Relaxed structures: Ti4BNS2

In Ti4BNS2, one N atom in 4 was replaced by C, O or As. All runs used one cell of 32 atoms, in which the atoms and the lattice relaxed.

C substituting for N in Ti4BNS2 (P-3m1), 1 in 4, relaxed in PBEsol (VASP):
{"group": "P-3m1", "cell": {"a": 6.39, "c": 11.143}, "sites": [["B", "1a", 0, 0, 0], ["B", "3e", 0, 0.5, 0], ["C", "1b", 0, 0, 0.5], ["N", "3f", 0, 0.5, 0.5], ["S", "2d", "1/3", "2/3", 0.2539], ["S", "6i", 0.1669, 0.3338, 0.745], ["Ti", "2d", "1/3", "2/3", 0.5942], ["Ti", "2d", "1/3", "2/3", 0.892], ["Ti", "6i", 0.1666, 0.3332, 0.1081], ["Ti", "6i", 0.1671, 0.3342, 0.4046]]}

O substituting for N in Ti4BNS2 (P-3m1), 1 in 4, relaxed in PBEsol (VASP):
{"group": "P-3m1", "cell": {"a": 6.406, "c": 11.081}, "sites": [["B", "1a", 0, 0, 0], ["B", "3e", 0, 0.5, 0], ["N", "3f", 0, 0.5, 0.5], ["O", "1b", 0, 0, 0.5], ["S", "2d", "1/3", "2/3", 0.2561], ["S", "6i", 0.1664, 0.3329, 0.744], ["Ti", "2d", "1/3", "2/3", 0.5942], ["Ti", "2d", "1/3", "2/3", 0.8919], ["Ti", "6i", 0.1663, 0.3326, 0.1082], ["Ti", "6i", 0.1707, 0.3413, 0.4063]]}

As substituting for N in Ti4BNS2 (P-3m1), 1 in 4, relaxed in PBEsol (VASP):
{"group": "P-3m1", "cell": {"a": 6.524, "c": 11.145}, "sites": [["As", "1b", 0, 0, 0.5], ["B", "1a", 0, 0, 0], ["B", "3e", 0, 0.5, 0], ["N", "3f", 0, 0.5, 0.5], ["S", "2d", "1/3", "2/3", 0.2441], ["S", "6i", 0.168, 0.336, 0.7459], ["Ti", "2d", "1/3", "2/3", 0.5975], ["Ti", "2d", "1/3", "2/3", 0.8936], ["Ti", "6i", 0.165, 0.3301, 0.1064], ["Ti", "6i", 0.1866, 0.3732, 0.3984]]}
